Crystal record: In3Ga2AlAs6 (Cm)

The starting structure is that of GaAs (P6_3mc), with 1/2 of the Ga replaced by In and 1/6 of the Ga replaced by Al in one ordered arrangement.

Method
The DFT code relaxed the cell in PBE, with the DFT code's soft PAW datasets, plane waves to 420 eV, Gaussian smearing of 0.02 eV. That geometry also served for r2SCAN. A copy was also relaxed with the machine-learned potential PET-OMAD-S.

Computing times, on virtual CPUs of a shared Intel Xeon (Granite Rapids) server
Method | k-points | One run
PBE | 7×7×3 | 3.4 min on 2 CPUs
r2SCAN | 7×7×3 | 6.1 min on 1 CPU
PET-OMAD-S | n/a | under 1 s on 1 CPU
One run is the wall time to compute the 12-atom cell from scratch, at fixed geometry with those k-points, plus any analysis of its bands, orbitals and charges, which differs between methods.

Structure
The crystal is monoclinic (Cm). Its primitive cell in POSCAR format:
In3Ga2AlAs6
1.0
0 -4.2021 0
-7.8161 2.101 -0.0011
2.7464 0 -9.6833
Al Ga As In
1 2 6 3
Direct
0.1104 0.2207 0.2279
0.3919 0.7839 0.2786
0.054 0.1079 0.6035
0.9866 0.9731 0.3466
0.2634 0.5268 0.386
0.6449 0.2899 0.6744
0.936 0.872 0.7277
0.3237 0.6474 0.0238
0.5979 0.1957 0.0902
0.776 0.5519 0.5496
0.448 0.8959 0.89
0.7194 0.4388 0.9495

Al has 4 As at 2.49 to 2.54 Å; In has 4 As at 2.64 to 2.70 Å; Ga has 4 As at 2.49 to 2.55 Å.

Properties
Method | Band gap (eV) | Formation energy (eV/atom) | Volume per atom (Å³) | Bulk modulus (GPa)
PBE | 0.00 | −0.291 | 26.50 | n/a
PET-OMAD-S | n/a | −0.255 | 25.43 | 58
r2SCAN | 0.26 | n/a | n/a | n/a

It has no band gap in PBE. The tight-binding model GFN1-xTB has no result, as it failed a test of convergence.

Stability
At 0 K, PET-OMAD-S finds no imaginary vibration in a supercell of 24 atoms.